Orthorhombic CaMgOS from first principles

CaMgOS was built from CaCuOS (Pmmm; itself made from CaCuO2 by substitution) by replacing Cu by Mg.

Method
VASP relaxed the cell in PBE, with PBE PAW potentials (O, Mg, S, Ca_sv), a 520 eV cutoff, Gaussian smearing of 0.1 eV. That geometry also served for SCAN (VASP) and revPBE (GPAW). A copy was also relaxed with the machine-learned potential MACE-MPA-0.

Computing times, on virtual CPUs of a shared server
Method | k-points | One run
PBE (VASP) | 9×9×8 | not given
revPBE (GPAW) | 9×9×8 | 3.6 min on 4 CPUs
SCAN (VASP) | 9×9×8 | not given
MACE-MPA-0 | n/a | under 1 s on 1 CPU
One run is the wall time to compute the 4-atom cell from scratch, at fixed geometry with those k-points, plus any analysis of its bands, orbitals and charges, which differs between methods.

A machine-learned potential finds that this structure, once disturbed, distorts and gains at least 303 meV per atom. The formation energy's elemental references include the S8 molecule.

Structure
data_CaMgOS
_symmetry_space_group_name_H-M 'Pmmm'
_symmetry_Int_Tables_number 47
_cell_length_a 3.769
_cell_length_b 3.951
_cell_length_c 5.098
_cell_angle_alpha 90
_cell_angle_beta 90
_cell_angle_gamma 90
loop_
_atom_site_label
_atom_site_fract_x
_atom_site_fract_y
_atom_site_fract_z
O1 0 0.5 0
S1 0 0 0.5
Ca1 0.5 0.5 0.5
Mg1 0 0 0

Ca has 4 S at 2.73 Å; Mg has 2 O at 1.98 and 2 S at 2.55 Å.

Properties
Property | Method and value
Band gap (eV) | PBE gives 0.50, SCAN gives 0.90, revPBE gives 0.61
Formation energy (eV/atom) | PBE gives −1.831
Volume per atom (Å³) | PBE gives 18.98, MACE-MPA-0 gives 18.35
Harmonic-mean electron mass (m_e) | PBE gives 0.243, SCAN gives 0.293
Harmonic-mean hole mass (m_e) | SCAN gives 0.91

In PBE the gap is indirect; the valence edge is mainly O p and S p.

Stability
At 0 K, MACE-MPA-0 finds it unstable against strain.